Relaxed structures: CrSi

One point defect at a time was put into CrSi: Si vacancy; Cr-on-Si antisite; C interstitial. The perfect cell has 32 atoms. Its lattice was held, and the atoms relaxed.

CrSi (P4/nmm), relaxed in r2SCAN:
{"group": "P4/nmm", "origin": 2, "cell": {"a": 3.006, "c": 5.119}, "sites": [["Cr", "2c", 0.25, 0.25, 0.1386], ["Si", "2c", 0.25, 0.25, 0.6341]]}

CrSi (P4/nmm), relaxed in PBEsol:
{"group": "P4/nmm", "origin": 2, "cell": {"a": 2.993, "c": 5.137}, "sites": [["Cr", "2c", 0.25, 0.25, 0.1393], ["Si", "2c", 0.25, 0.25, 0.6359]]}

A neutral Si vacancy in CrSi (P4/nmm), 32-atom cell, relaxed in r2SCAN:
{"group": "I4mm", "cell": {"a": 8.503, "c": 10.238}, "sites": [["Cr", "2a", 0, 0, 0.4414], ["Cr", "2a", 0, 0, 0.9266], ["Cr", "4b", 0, 0.5, 0.4433], ["Cr", "8c", 0.2485, 0.2485, 0.9433], ["Cr", "8d", 0, 0.2503, 0.8046], ["Cr", "8d", 0, 0.2526, 0.3102], ["Si", "2a", 0, 0, 0.6868], ["Si", "4b", 0, 0.5, 0.1899], ["Si", "8c", 0.2453, 0.2453, 0.1928], ["Si", "8d", 0, 0.2331, 0.062], ["Si", "8d", 0, 0.2517, 0.5586]]}

A neutral Si vacancy in CrSi (P4/nmm), 32-atom cell, relaxed in PBEsol:
{"group": "I4mm", "cell": {"a": 8.467, "c": 10.274}, "sites": [["Cr", "2a", 0, 0, 0.4418], ["Cr", "2a", 0, 0, 0.9268], ["Cr", "4b", 0, 0.5, 0.4438], ["Cr", "8c", 0.2486, 0.2486, 0.9434], ["Cr", "8d", 0, 0.2503, 0.8044], ["Cr", "8d", 0, 0.2521, 0.3097], ["Si", "2a", 0, 0, 0.6873], ["Si", "4b", 0, 0.5, 0.1907], ["Si", "8c", 0.2457, 0.2457, 0.1936], ["Si", "8d", 0, 0.2326, 0.0617], ["Si", "8d", 0, 0.2518, 0.5576]]}

A neutral Cr-on-Si antisite in CrSi (P4/nmm), 32-atom cell, spin-polarized, relaxed in r2SCAN:
{"group": "I4mm", "cell": {"a": 8.503, "c": 10.238}, "sites": [["Cr", "2a", 0, 0, 0.1906], ["Cr", "2a", 0, 0, 0.4497], ["Cr", "2a", 0, 0, 0.9364], ["Cr", "4b", 0, 0.5, 0.4446], ["Cr", "8c", 0.2494, 0.2494, 0.4436], ["Cr", "8d", 0, 0.2504, 0.8053], ["Cr", "8d", 0, 0.2532, 0.3085], ["Si", "2a", 0, 0, 0.6909], ["Si", "4b", 0, 0.5, 0.1901], ["Si", "8c", 0.2475, 0.2475, 0.1921], ["Si", "8d", 0, 0.2478, 0.0568], ["Si", "8d", 0, 0.2497, 0.5594]]}

A neutral Cr-on-Si antisite in CrSi (P4/nmm), 32-atom cell, spin-polarized, relaxed in PBEsol:
{"group": "I4mm", "cell": {"a": 8.467, "c": 10.274}, "sites": [["Cr", "2a", 0, 0, 0.1926], ["Cr", "2a", 0, 0, 0.4504], ["Cr", "2a", 0, 0, 0.9424], ["Cr", "4b", 0, 0.5, 0.4458], ["Cr", "8c", 0.249, 0.249, 0.4434], ["Cr", "8d", 0, 0.2488, 0.3056], ["Cr", "8d", 0, 0.2511, 0.8058], ["Si", "2a", 0, 0, 0.6929], ["Si", "4b", 0, 0.5, 0.1915], ["Si", "8c", 0.2494, 0.2494, 0.1925], ["Si", "8d", 0, 0.2479, 0.057], ["Si", "8d", 0, 0.2498, 0.5575]]}

A neutral C interstitial in CrSi (P4/nmm), 32-atom cell, relaxed in r2SCAN:
{"group": "Fmm2", "cell": {"a": 12.025, "b": 12.025, "c": 10.238}, "sites": [["C", "4a", 0, 0, 0.3113], ["Cr", "8c", 0, 0.1217, 0.1741], ["Cr", "8c", 0, 0.1235, 0.6732], ["Cr", "8d", 0.1231, 0, 0.8161], ["Cr", "8d", 0.1481, 0, 0.3168], ["Cr", "16e", 0.1255, 0.2499, 0.8164], ["Cr", "16e", 0.2488, 0.1256, 0.6764], ["Si", "8c", 0, 0.1253, 0.9283], ["Si", "8c", 0, 0.1297, 0.4287], ["Si", "8d", 0.1267, 0, 0.061], ["Si", "8d", 0.1286, 0, 0.5635], ["Si", "16e", 0.1245, 0.2495, 0.0651], ["Si", "16e", 0.2461, 0.1296, 0.9322]]}

A neutral C interstitial in CrSi (P4/nmm), 32-atom cell, relaxed in PBEsol:
{"group": "Fmm2", "cell": {"a": 11.974, "b": 11.974, "c": 10.274}, "sites": [["C", "4a", 0, 0, 0.3097], ["Cr", "8c", 0, 0.1215, 0.1742], ["Cr", "8c", 0, 0.1235, 0.6731], ["Cr", "8d", 0.1233, 0, 0.8163], ["Cr", "8d", 0.1486, 0, 0.3167], ["Cr", "16e", 0.1256, 0.2499, 0.8165], ["Cr", "16e", 0.2486, 0.1257, 0.6762], ["Si", "8c", 0, 0.1253, 0.9273], ["Si", "8c", 0, 0.1293, 0.428], ["Si", "8d", 0.1267, 0, 0.0617], ["Si", "8d", 0.1282, 0, 0.5638], ["Si", "16e", 0.1243, 0.2495, 0.0662], ["Si", "16e", 0.2461, 0.1296, 0.9317]]}
